Crystal record: Hf5ZrRu6 (Cmmm)

The starting structure is a calculated one from the Alexandria database (agm006132525).

Structure relaxed by r2SCAN in our DFT code. Also run on that structure: the hybrid HSE06 (our DFT code). Relaxed separately: PBEsol (our DFT code) and the machine-learned potential PET-OMat-S.

Computing times, on virtual CPUs of a shared Intel Xeon server
Method | k-points | One run
r2SCAN (our DFT code) | 7×7×5 | 2.6 min on 2 CPUs
r2SCAN (VASP) | 7×7×5 | not given
PBEsol (our DFT code) | 7×7×5 | 2.4 min on 1 CPU
HSE06 (our DFT code) | 7×7×5 | 2.9 min on 16 CPUs
PET-OMat-S | n/a | under 1 s on 1 CPU
One run is the wall time to compute the 12-atom cell from scratch, at fixed geometry with those k-points, plus any analysis of its bands, orbitals and charges, which differs between methods.

HSE06 tends to make a metal's bands too wide and its moments too large, so a GGA is often nearer to measurement. The density of states is a broadened average over interpolated bands, and can be 20% or more from the value at the Fermi level itself.

data_Hf5ZrRu6
_symmetry_space_group_name_H-M 'Cmmm'
_symmetry_Int_Tables_number 65
_cell_length_a 4.576
_cell_length_b 13.732
_cell_length_c 6.463
_cell_angle_alpha 90
_cell_angle_beta 90
_cell_angle_gamma 90
loop_
_atom_site_label
_atom_site_fract_x
_atom_site_fract_y
_atom_site_fract_z
Zr1 0 0 0.5
Ru1 0 0.5 0.2489
Ru2 0 0.1671 0.2494
Hf1 0 0 0
Hf2 0 0.3333 0
Hf3 0 0.3328 0.5

Property | Method and value
Formation energy (eV/atom) | r2SCAN gives −0.841, PBEsol gives −0.740, PET-OMat-S gives −0.767
Volume per atom (Å³) | r2SCAN gives 16.92, PBEsol gives 16.57, PET-OMat-S gives 17.12
Bulk modulus (GPa) | PBEsol gives 211, PET-OMat-S gives 192
Density of states within 0.4 eV of E_F (states/eV per atom) | r2SCAN gives 0.25, HSE06 gives 0.16, PBEsol gives 0.30
Shear modulus (GPa) | PBEsol gives 100, PET-OMat-S gives 95
Debye temperature from elasticity (K) | PBEsol gives 359, PET-OMat-S gives 350
Highest phonon at Γ (cm⁻¹) | PBEsol gives 235, PET-OMat-S gives 226

It has no band gap in r2SCAN, and the states at the Fermi level are mainly Ru d and Hf d. It has none in HSE06 either.

At 0 K, PBEsol finds no imaginary vibration at the zone centre.